Relaxed structures: NbAs2

In NbAs2, one As atom in 24 (8-fold site) was replaced by Co, Ni or Zn. All runs used one cell of 36 atoms, in which the atoms and the lattice relaxed.

NbAs2 (C2/m), relaxed in HISS:
{"group": "C2/m", "cell": {"a": 9.294, "b": 3.375, "c": 7.764, "beta": 119.52}, "sites": [["As", "4i", 0.095, 0.5, 0.894], ["As", "4i", 0.1397, 0, 0.5279], ["Nb", "4i", 0.1571, 0, 0.1964]]}

Co substituting for As (8-fold site) in NbAs2 (C2/m), 1 in 24, relaxed in r2SCAN:
36
Lattice="-0.8337 5.1197 -6.8239 -0.8337 -5.1197 -6.8239 -9.3347 0 0.0223" pbc="T T T"
Co -7.693 0 -13.124
Nb -10.262 0 -12.294
As -9.436 -1.704 -10.423
As -4.792 0 -10.418
As -9.436 1.704 -10.423
As -7.05 -1.677 -10.049
As -2.376 0 -10.035
As -7.05 1.677 -10.049
Nb -1.528 -1.709 -8.158
Nb -1.528 1.709 -8.158
Nb -6.232 -3.396 -8.147
Nb -6.209 0 -8.141
Nb -6.232 3.396 -8.147
As -8.826 -3.455 -7.471
As -4.203 -1.697 -7.529
As -8.869 0 -7.506
As -4.203 1.697 -7.529
As -8.826 3.455 -7.471
As -2.117 -3.403 -6.101
As -6.784 -1.732 -6.084
As -2.127 0 -6.106
As -6.784 1.732 -6.084
As -2.117 3.403 -6.101
Nb -4.785 -3.423 -5.49
Nb -9.456 -1.701 -5.452
Nb -4.787 0 -5.47
Nb -9.456 1.701 -5.452
Nb -4.785 3.423 -5.49
As -3.96 -1.721 -3.591
As -8.629 0 -3.568
As -3.96 1.721 -3.591
As -1.552 -1.703 -3.202
As -6.212 0 -3.21
As -1.552 1.703 -3.202
Nb -0.741 0 -1.322
As -3.485 0 -0.671

Co substituting for As (8-fold site) in NbAs2 (C2/m), 1 in 24, relaxed in PBEsol:
36
Lattice="-0.8424 5.0378 -6.7745 -0.8424 -5.0378 -6.7745 -9.2891 0 0.0047" pbc="T T T"
Co -7.688 0 -13.024
Nb -10.222 0 -12.232
As -9.416 -1.679 -10.359
As -9.416 1.679 -10.359
As -4.789 0 -10.343
As -7.028 -1.65 -9.982
As -2.367 0 -9.971
As -7.028 1.65 -9.982
Nb -6.217 -3.344 -8.09
Nb -1.537 -1.684 -8.095
Nb -6.192 0 -8.083
Nb -1.537 1.684 -8.095
Nb -6.217 3.344 -8.09
As -8.797 -3.389 -7.462
As -4.186 -1.672 -7.499
As -8.828 0 -7.485
As -4.186 1.672 -7.499
As -8.797 3.389 -7.462
As -2.128 -3.351 -6.038
As -6.774 -1.708 -6.027
As -2.141 0 -6.044
As -6.774 1.708 -6.027
As -2.128 3.351 -6.038
Nb -4.776 -3.378 -5.463
Nb -4.776 3.378 -5.463
Nb -9.422 -1.673 -5.433
Nb -4.774 0 -5.44
Nb -9.422 1.673 -5.433
As -3.956 -1.698 -3.571
As -8.6 0 -3.554
As -3.956 1.698 -3.571
As -1.547 -1.677 -3.185
As -6.181 0 -3.198
As -1.547 1.677 -3.185
Nb -0.741 0 -1.308
As -3.442 0 -0.704

Co substituting for As (8-fold site) in NbAs2 (C2/m), 1 in 24, relaxed in r2SCAN+rVV10:
36
Lattice="-0.8346 5.0973 -6.8034 -0.8346 -5.0973 -6.8034 -9.3163 0 0.0188" pbc="T T T"
Co -7.683 0 -13.077
Nb -10.242 0 -12.261
As -9.419 -1.697 -10.394
As -4.783 0 -10.386
As -9.419 1.697 -10.394
As -7.04 -1.669 -10.021
As -2.375 0 -10.007
As -7.04 1.669 -10.021
Nb -6.223 -3.382 -8.124
Nb -1.528 -1.702 -8.133
Nb -6.199 0 -8.117
Nb -1.528 1.702 -8.133
Nb -6.223 3.382 -8.124
As -8.811 -3.438 -7.459
As -4.195 -1.69 -7.513
As -8.852 0 -7.492
As -4.195 1.69 -7.513
As -8.811 3.438 -7.459
As -2.117 -3.389 -6.077
As -6.776 -1.725 -6.063
As -2.128 0 -6.082
As -6.776 1.725 -6.063
As -2.117 3.389 -6.077
Nb -4.778 -3.41 -5.476
Nb -4.78 0 -5.455
Nb -4.778 3.41 -5.476
Nb -9.439 -1.694 -5.439
Nb -9.439 1.694 -5.439
As -3.953 -1.715 -3.581
As -8.613 0 -3.559
As -3.953 1.715 -3.581
As -1.553 -1.696 -3.194
As -6.203 0 -3.203
As -1.553 1.696 -3.194
Nb -0.741 0 -1.318
As -3.473 0 -0.679

Co substituting for As (8-fold site) in NbAs2 (C2/m), 1 in 24, relaxed in HISS:
36
Lattice="-0.8259 5.0585 -6.7538 -0.8259 -5.0585 -6.7538 -9.261 0 0.0237" pbc="T T T"
Co -7.622 0 -12.944
Nb -10.173 0 -12.166
As -9.359 -1.687 -10.303
As -4.752 0 -10.306
As -9.359 1.687 -10.303
As -6.995 -1.658 -9.948
As -2.361 0 -9.946
As -6.995 1.658 -9.948
Nb -6.174 -3.359 -8.06
Nb -1.516 -1.687 -8.076
Nb -6.158 0 -8.056
Nb -1.516 1.687 -8.076
Nb -6.174 3.359 -8.06
As -4.168 -1.678 -7.462
As -4.168 1.678 -7.462
As -8.759 -3.411 -7.408
As -8.796 0 -7.44
As -8.759 3.411 -7.408
As -2.099 -3.366 -6.027
As -6.732 -1.713 -6.015
As -2.109 0 -6.033
As -6.732 1.713 -6.015
As -2.099 3.366 -6.027
Nb -4.747 -3.381 -5.435
Nb -9.382 -1.682 -5.397
Nb -4.749 0 -5.414
Nb -9.382 1.682 -5.397
Nb -4.747 3.381 -5.435
As -3.927 -1.701 -3.544
As -8.557 0 -3.524
As -3.927 1.701 -3.544
As -1.547 -1.682 -3.182
As -6.165 0 -3.178
As -1.547 1.682 -3.182
Nb -0.733 0 -1.31
As -3.444 0 -0.678

Co substituting for As (8-fold site) in NbAs2 (C2/m), 1 in 24, relaxed in HSE06:
36
Lattice="-0.8375 5.0632 -6.7792 -0.8375 -5.0632 -6.7792 -9.2984 0 0.0125" pbc="T T T"
Co -7.673 0 -13.001
Nb -10.226 0 -12.227
As -9.413 -1.688 -10.355
As -9.413 1.688 -10.355
As -4.788 0 -10.348
As -7.03 -1.66 -9.988
As -2.375 0 -9.983
As -7.03 1.66 -9.988
Nb -6.21 -3.361 -8.094
Nb -1.531 -1.689 -8.107
Nb -6.191 0 -8.089
Nb -1.531 1.689 -8.107
Nb -6.21 3.361 -8.094
As -8.804 -3.411 -7.454
As -4.192 -1.68 -7.498
As -8.838 0 -7.481
As -4.192 1.68 -7.498
As -8.804 3.411 -7.454
As -2.128 0 -6.053
As -2.117 -3.369 -6.048
As -6.77 -1.716 -6.038
As -6.77 1.716 -6.038
As -2.117 3.369 -6.048
Nb -4.773 -3.386 -5.46
Nb -4.773 3.386 -5.46
Nb -9.426 -1.684 -5.429
Nb -4.776 0 -5.439
Nb -9.426 1.684 -5.429
As -3.953 -1.704 -3.564
As -8.602 0 -3.55
As -3.953 1.704 -3.564
As -1.552 -1.685 -3.192
As -6.19 0 -3.194
As -1.552 1.685 -3.192
Nb -0.737 0 -1.315
As -3.455 0 -0.69

Ni substituting for As (8-fold site) in NbAs2 (C2/m), 1 in 24, relaxed in r2SCAN:
36
Lattice="-0.8405 5.1345 -6.805 -0.8405 -5.1345 -6.805 -9.3429 0 0.0141" pbc="T T T"
Ni -7.67 0 -13.019
Nb -10.267 0 -12.274
As -9.45 -1.711 -10.406
As -4.802 0 -10.417
As -9.45 1.711 -10.406
As -7.06 -1.683 -10.026
As -2.385 0 -10.02
As -7.06 1.683 -10.026
Nb -6.249 -3.377 -8.134
Nb -1.545 -1.711 -8.145
Nb -6.225 0 -8.129
Nb -1.545 1.711 -8.145
Nb -6.249 3.377 -8.134
As -8.859 -3.445 -7.467
As -4.213 -1.694 -7.525
As -8.89 0 -7.498
As -4.213 1.694 -7.525
As -8.859 3.445 -7.467
As -2.117 -3.406 -6.074
As -6.803 -1.745 -6.079
As -2.138 0 -6.089
As -6.803 1.745 -6.079
As -2.117 3.406 -6.074
Nb -4.775 -3.39 -5.477
Nb -4.805 0 -5.461
Nb -4.775 3.39 -5.477
Nb -9.47 -1.703 -5.443
Nb -9.47 1.703 -5.443
As -3.962 -1.718 -3.583
As -8.64 0 -3.559
As -3.962 1.718 -3.583
As -1.558 -1.703 -3.188
As -6.226 0 -3.181
As -1.558 1.703 -3.188
Nb -0.75 0 -1.31
As -3.512 0 -0.671

Ni substituting for As (8-fold site) in NbAs2 (C2/m), 1 in 24, relaxed in PBEsol:
36
Lattice="-0.8523 5.0475 -6.759 -0.8523 -5.0475 -6.759 -9.2998 0 -0.0074" pbc="T T T"
Ni -7.665 0 -12.907
Nb -10.234 0 -12.226
As -9.436 -1.683 -10.352
As -9.436 1.683 -10.352
As -4.806 0 -10.347
As -7.044 -1.655 -9.968
As -2.384 0 -9.965
As -7.044 1.655 -9.968
Nb -6.238 -3.329 -8.081
Nb -1.559 -1.68 -8.086
Nb -6.214 0 -8.077
Nb -1.559 1.68 -8.086
Nb -6.238 3.329 -8.081
As -8.836 -3.377 -7.467
As -4.202 -1.666 -7.501
As -8.857 0 -7.486
As -4.202 1.666 -7.501
As -8.836 3.377 -7.467
As -2.131 -3.35 -6.016
As -6.797 -1.719 -6.028
As -2.156 0 -6.03
As -6.797 1.719 -6.028
As -2.131 3.35 -6.016
Nb -4.769 -3.347 -5.455
Nb -4.769 3.347 -5.455
Nb -9.441 -1.672 -5.431
Nb -4.796 0 -5.437
Nb -9.441 1.672 -5.431
As -3.962 -1.692 -3.565
As -8.615 0 -3.552
As -3.962 1.692 -3.565
As -1.554 -1.676 -3.173
As -6.198 0 -3.176
As -1.554 1.676 -3.173
Nb -0.75 0 -1.298
As -3.466 0 -0.709

Ni substituting for As (8-fold site) in NbAs2 (C2/m), 1 in 24, relaxed in r2SCAN+rVV10:
36
Lattice="-0.841 5.1136 -6.7849 -0.841 -5.1136 -6.7849 -9.3227 0 0.0109" pbc="T T T"
Ni -7.659 0 -12.971
Nb -10.25 0 -12.243
As -9.432 -1.704 -10.378
As -4.794 0 -10.386
As -9.432 1.704 -10.378
As -7.05 -1.676 -9.998
As -2.385 0 -9.993
As -7.05 1.676 -9.998
Nb -6.238 -3.365 -8.11
Nb -1.545 -1.704 -8.121
Nb -6.216 0 -8.106
Nb -1.545 1.704 -8.121
Nb -6.238 3.365 -8.11
As -8.841 -3.43 -7.453
As -4.204 -1.687 -7.509
As -8.871 0 -7.484
As -4.204 1.687 -7.509
As -8.841 3.43 -7.453
As -2.118 -3.392 -6.051
As -6.793 -1.739 -6.058
As -2.138 0 -6.067
As -6.793 1.739 -6.058
As -2.118 3.392 -6.051
Nb -4.767 -3.379 -5.464
Nb -4.767 3.379 -5.464
Nb -9.451 -1.695 -5.43
Nb -4.795 0 -5.446
Nb -9.451 1.695 -5.43
As -3.954 -1.712 -3.573
As -8.62 0 -3.55
As -3.954 1.712 -3.573
As -1.556 -1.696 -3.18
As -6.214 0 -3.175
As -1.556 1.696 -3.18
Nb -0.749 0 -1.306
As -3.496 0 -0.678

Ni substituting for As (8-fold site) in NbAs2 (C2/m), 1 in 24, relaxed in HSE06:
36
Lattice="-0.8433 5.0744 -6.7633 -0.8433 -5.0744 -6.7633 -9.3167 0 0.007" pbc="T T T"
Ni -7.655 0 -12.909
Nb -10.255 0 -12.212
As -9.437 -1.691 -10.341
As -4.799 0 -10.35
As -9.437 1.691 -10.341
As -7.049 -1.665 -9.969
As -2.391 0 -9.97
As -7.049 1.665 -9.969
Nb -6.232 -3.337 -8.087
Nb -1.547 -1.688 -8.093
Nb -6.213 0 -8.079
Nb -1.547 1.688 -8.093
Nb -6.232 3.337 -8.087
As -4.204 -1.674 -7.493
As -8.866 0 -7.472
As -4.204 1.674 -7.493
As -8.844 -3.402 -7.446
As -8.844 3.402 -7.446
As -2.119 -3.368 -6.025
As -6.794 -1.73 -6.034
As -2.14 0 -6.041
As -6.794 1.73 -6.034
As -2.119 3.368 -6.025
Nb -4.764 -3.348 -5.446
Nb -9.449 -1.682 -5.42
Nb -4.796 0 -5.43
Nb -9.449 1.682 -5.42
Nb -4.764 3.348 -5.446
As -3.952 -1.697 -3.558
As -3.952 1.697 -3.558
As -8.616 0 -3.54
As -1.555 -1.684 -3.18
As -6.208 0 -3.169
As -1.555 1.684 -3.18
Nb -0.749 0 -1.304
As -3.479 0 -0.69

Zn substituting for As (8-fold site) in NbAs2 (C2/m), 1 in 24, relaxed in r2SCAN:
36
Lattice="-0.8613 5.14 -6.7852 -0.8613 -5.14 -6.7852 -9.3993 0 -0.0073" pbc="T T T"
Zn -7.721 0 -12.51
Nb -10.454 0 -12.29
As -9.53 -1.698 -10.434
As -4.84 0 -10.408
As -9.53 1.698 -10.434
As -7.114 -1.686 -10.015
As -2.443 0 -9.999
As -7.114 1.686 -10.015
Nb -6.313 -3.373 -8.13
Nb -1.578 -1.701 -8.143
Nb -6.283 0 -8.128
Nb -1.578 1.701 -8.143
Nb -6.313 3.373 -8.13
As -8.959 -3.429 -7.509
As -4.257 -1.686 -7.527
As -8.962 0 -7.515
As -4.257 1.686 -7.527
As -8.959 3.429 -7.509
As -2.154 -3.403 -6.08
As -6.847 -1.75 -6.07
As -2.162 0 -6.081
As -6.847 1.75 -6.07
As -2.154 3.403 -6.08
Nb -4.767 -3.368 -5.459
Nb -9.535 -1.711 -5.463
Nb -4.845 0 -5.45
Nb -9.535 1.711 -5.463
Nb -4.767 3.368 -5.459
As -3.979 -1.71 -3.585
As -8.697 0 -3.588
As -3.979 1.71 -3.585
As -1.573 -1.716 -3.197
As -6.291 0 -3.162
As -1.573 1.716 -3.197
Nb -0.767 0 -1.344
As -3.519 0 -0.7

Zn substituting for As (8-fold site) in NbAs2 (C2/m), 1 in 24, relaxed in PBEsol:
36
Lattice="-0.881 5.0362 -6.7502 -0.881 -5.0362 -6.7502 -9.368 0 -0.0386" pbc="T T T"
Zn -7.754 0 -12.475
Nb -10.464 0 -12.263
As -9.537 -1.661 -10.408
As -9.537 1.661 -10.408
As -4.864 0 -10.342
As -7.115 -1.656 -9.976
As -2.462 0 -9.957
As -7.115 1.656 -9.976
Nb -6.32 -3.318 -8.09
Nb -1.6 -1.668 -8.099
Nb -6.287 0 -8.088
Nb -1.6 1.668 -8.099
Nb -6.32 3.318 -8.09
As -8.948 -3.357 -7.528
As -4.257 -1.658 -7.514
As -8.945 0 -7.525
As -4.257 1.658 -7.514
As -8.948 3.357 -7.528
As -2.18 -3.338 -6.038
As -6.854 -1.719 -6.032
As -2.188 0 -6.037
As -6.854 1.719 -6.032
As -2.18 3.338 -6.038
Nb -9.523 -1.676 -5.472
Nb -9.523 1.676 -5.472
Nb -4.771 -3.316 -5.446
Nb -4.844 0 -5.441
Nb -4.771 3.316 -5.446
As -3.991 -1.675 -3.566
As -8.682 0 -3.602
As -3.991 1.675 -3.566
As -1.577 -1.684 -3.193
As -6.269 0 -3.176
As -1.577 1.684 -3.193
Nb -0.761 0 -1.34
As -3.475 0 -0.73

Zn substituting for As (8-fold site) in NbAs2 (C2/m), 1 in 24, relaxed in r2SCAN+rVV10:
36
Lattice="-0.8632 5.1193 -6.7638 -0.8632 -5.1193 -6.7638 -9.3795 0 -0.0124" pbc="T T T"
Zn -7.711 0 -12.472
Nb -10.436 0 -12.258
As -9.513 -1.691 -10.407
As -4.834 0 -10.375
As -9.513 1.691 -10.407
As -7.105 -1.68 -9.987
As -2.443 0 -9.97
As -7.105 1.68 -9.987
Nb -6.306 -3.363 -8.104
Nb -1.58 -1.695 -8.118
Nb -6.275 0 -8.104
Nb -1.58 1.695 -8.118
Nb -6.306 3.363 -8.104
As -8.944 -3.414 -7.497
As -4.25 -1.68 -7.511
As -8.945 0 -7.502
As -4.25 1.68 -7.511
As -8.944 3.414 -7.497
As -2.154 -3.389 -6.055
As -2.164 0 -6.057
As -2.154 3.389 -6.055
As -6.838 -1.743 -6.047
As -6.838 1.743 -6.047
Nb -9.517 -1.703 -5.452
Nb -9.517 1.703 -5.452
Nb -4.759 -3.356 -5.445
Nb -4.837 0 -5.435
Nb -4.759 3.356 -5.445
As -3.973 -1.702 -3.573
As -8.681 0 -3.581
As -3.973 1.702 -3.573
As -1.574 -1.709 -3.188
As -6.282 0 -3.156
As -1.574 1.709 -3.188
Nb -0.767 0 -1.338
As -3.506 0 -0.705

Zn substituting for As (8-fold site) in NbAs2 (C2/m), 1 in 24, relaxed in HSE06:
36
Lattice="-0.8594 5.0677 -6.7595 -0.8594 -5.0677 -6.7595 -9.3753 0 -0.0078" pbc="T T T"
Zn -7.763 0 -12.418
Nb -10.465 0 -12.236
As -9.515 -1.67 -10.387
As -4.835 0 -10.35
As -9.515 1.67 -10.387
As -7.098 -1.668 -9.979
As -2.443 0 -9.96
As -7.098 1.668 -9.979
Nb -6.282 -3.322 -8.098
Nb -1.57 -1.678 -8.107
Nb -6.267 0 -8.092
Nb -1.57 1.678 -8.107
Nb -6.282 3.322 -8.098
As -8.922 -3.385 -7.487
As -4.239 -1.667 -7.51
As -8.934 0 -7.498
As -4.239 1.667 -7.51
As -8.922 3.385 -7.487
As -2.163 -3.361 -6.058
As -2.163 3.361 -6.058
As -6.836 -1.73 -6.038
As -2.158 0 -6.045
As -6.836 1.73 -6.038
Nb -9.512 -1.688 -5.45
Nb -9.512 1.688 -5.45
Nb -4.762 -3.329 -5.442
Nb -4.83 0 -5.437
Nb -4.762 3.329 -5.442
As -3.967 -1.688 -3.568
As -8.666 0 -3.58
As -3.967 1.688 -3.568
As -1.563 -1.694 -3.199
As -6.26 0 -3.163
As -1.563 1.694 -3.199
Nb -0.747 0 -1.35
As -3.469 0 -0.706
